Relaxed structures: MgRhPdZn

In MgRhPdZn, every Rh atom was replaced by Cu, Ag or Au. Each began in the structure of MgRhPdZn, and the atoms and the lattice relaxed within its symmetry.

MgRhPdZn (F-43m), relaxed in WC (Quantum ESPRESSO):
{"group": "F-43m", "cell": {"a": 6.086}, "sites": [["Mg", "4a", 0, 0, 0], ["Pd", "4d", 0.25, 0.25, 0.75], ["Rh", "4c", 0.25, 0.25, 0.25], ["Zn", "4b", 0, 0, 0.5]]}

MgRhPdZn (F-43m), relaxed in r2SCAN-L (VASP):
{"group": "F-43m", "cell": {"a": 6.139}, "sites": [["Mg", "4a", 0, 0, 0], ["Pd", "4d", 0.25, 0.25, 0.75], ["Rh", "4c", 0.25, 0.25, 0.25], ["Zn", "4b", 0, 0, 0.5]]}

MgRhPdZn (F-43m), relaxed in rSCAN (GPAW):
{"group": "F-43m", "cell": {"a": 6.112}, "sites": [["Mg", "4a", 0, 0, 0], ["Pd", "4d", 0.25, 0.25, 0.75], ["Rh", "4c", 0.25, 0.25, 0.25], ["Zn", "4b", 0, 0, 0.5]]}

MgCuPdZn (F-43m), relaxed in PBEsol (our DFT code):
{"group": "F-43m", "cell": {"a": 6.081}, "sites": [["Cu", "4c", 0.25, 0.25, 0.25], ["Mg", "4a", 0, 0, 0], ["Pd", "4d", 0.25, 0.25, 0.75], ["Zn", "4b", 0, 0, 0.5]]}

MgCuPdZn (F-43m), relaxed in WC (Quantum ESPRESSO):
{"group": "F-43m", "cell": {"a": 6.081}, "sites": [["Cu", "4c", 0.25, 0.25, 0.25], ["Mg", "4a", 0, 0, 0], ["Pd", "4d", 0.25, 0.25, 0.75], ["Zn", "4b", 0, 0, 0.5]]}

MgCuPdZn (F-43m), relaxed in r2SCAN-L (VASP):
{"group": "F-43m", "cell": {"a": 6.138}, "sites": [["Cu", "4c", 0.25, 0.25, 0.25], ["Mg", "4a", 0, 0, 0], ["Pd", "4d", 0.25, 0.25, 0.75], ["Zn", "4b", 0, 0, 0.5]]}

MgCuPdZn (F-43m), relaxed in rSCAN (GPAW):
{"group": "F-43m", "cell": {"a": 6.111}, "sites": [["Cu", "4c", 0.25, 0.25, 0.25], ["Mg", "4a", 0, 0, 0], ["Pd", "4d", 0.25, 0.25, 0.75], ["Zn", "4b", 0, 0, 0.5]]}

MgAgPdZn (F-43m), relaxed in PBEsol (our DFT code):
{"group": "F-43m", "cell": {"a": 6.257}, "sites": [["Ag", "4c", 0.25, 0.25, 0.25], ["Mg", "4a", 0, 0, 0], ["Pd", "4d", 0.25, 0.25, 0.75], ["Zn", "4b", 0, 0, 0.5]]}

MgAgPdZn (F-43m), relaxed in WC (Quantum ESPRESSO):
{"group": "F-43m", "cell": {"a": 6.263}, "sites": [["Ag", "4c", 0.25, 0.25, 0.25], ["Mg", "4a", 0, 0, 0], ["Pd", "4d", 0.25, 0.25, 0.75], ["Zn", "4b", 0, 0, 0.5]]}

MgAgPdZn (F-43m), relaxed in r2SCAN-L (VASP):
{"group": "F-43m", "cell": {"a": 6.324}, "sites": [["Ag", "4c", 0.25, 0.25, 0.25], ["Mg", "4a", 0, 0, 0], ["Pd", "4d", 0.25, 0.25, 0.75], ["Zn", "4b", 0, 0, 0.5]]}

MgAgPdZn (F-43m), relaxed in rSCAN (GPAW):
{"group": "F-43m", "cell": {"a": 6.298}, "sites": [["Ag", "4c", 0.25, 0.25, 0.25], ["Mg", "4a", 0, 0, 0], ["Pd", "4d", 0.25, 0.25, 0.75], ["Zn", "4b", 0, 0, 0.5]]}

MgAuPdZn (F-43m), relaxed in WC (Quantum ESPRESSO):
{"group": "F-43m", "cell": {"a": 6.262}, "sites": [["Au", "4c", 0.25, 0.25, 0.25], ["Mg", "4a", 0, 0, 0], ["Pd", "4d", 0.25, 0.25, 0.75], ["Zn", "4b", 0, 0, 0.5]]}

MgAuPdZn (F-43m), relaxed in r2SCAN-L (VASP):
{"group": "F-43m", "cell": {"a": 6.323}, "sites": [["Au", "4c", 0.25, 0.25, 0.25], ["Mg", "4a", 0, 0, 0], ["Pd", "4d", 0.25, 0.25, 0.75], ["Zn", "4b", 0, 0, 0.5]]}

MgAuPdZn (F-43m), relaxed in rSCAN (GPAW):
{"group": "F-43m", "cell": {"a": 6.297}, "sites": [["Au", "4c", 0.25, 0.25, 0.25], ["Mg", "4a", 0, 0, 0], ["Pd", "4d", 0.25, 0.25, 0.75], ["Zn", "4b", 0, 0, 0.5]]}

MgAgPdZn (F-43m), held on the lattice of MgRhPdZn, relaxed in r2SCAN (our DFT code):
{"group": "F-43m", "cell": {"a": 6.101}, "sites": [["Ag", "4c", 0.25, 0.25, 0.25], ["Mg", "4a", 0, 0, 0], ["Pd", "4d", 0.25, 0.25, 0.75], ["Zn", "4b", 0, 0, 0.5]]}

MgAgPdZn (F-43m), held on the lattice of MgRhPdZn, relaxed in PBEsol (our DFT code):
{"group": "F-43m", "cell": {"a": 6.077}, "sites": [["Ag", "4c", 0.25, 0.25, 0.25], ["Mg", "4a", 0, 0, 0], ["Pd", "4d", 0.25, 0.25, 0.75], ["Zn", "4b", 0, 0, 0.5]]}

MgAgPdZn (F-43m), held on the lattice of MgRhPdZn, relaxed in WC (Quantum ESPRESSO):
{"group": "F-43m", "cell": {"a": 6.086}, "sites": [["Ag", "4c", 0.25, 0.25, 0.25], ["Mg", "4a", 0, 0, 0], ["Pd", "4d", 0.25, 0.25, 0.75], ["Zn", "4b", 0, 0, 0.5]]}

MgAgPdZn (F-43m), held on the lattice of MgRhPdZn, relaxed in r2SCAN-L (VASP):
{"group": "F-43m", "cell": {"a": 6.139}, "sites": [["Ag", "4c", 0.25, 0.25, 0.25], ["Mg", "4a", 0, 0, 0], ["Pd", "4d", 0.25, 0.25, 0.75], ["Zn", "4b", 0, 0, 0.5]]}

MgAgPdZn (F-43m), held on the lattice of MgRhPdZn, relaxed in rSCAN (GPAW):
{"group": "F-43m", "cell": {"a": 6.112}, "sites": [["Ag", "4c", 0.25, 0.25, 0.25], ["Mg", "4a", 0, 0, 0], ["Pd", "4d", 0.25, 0.25, 0.75], ["Zn", "4b", 0, 0, 0.5]]}
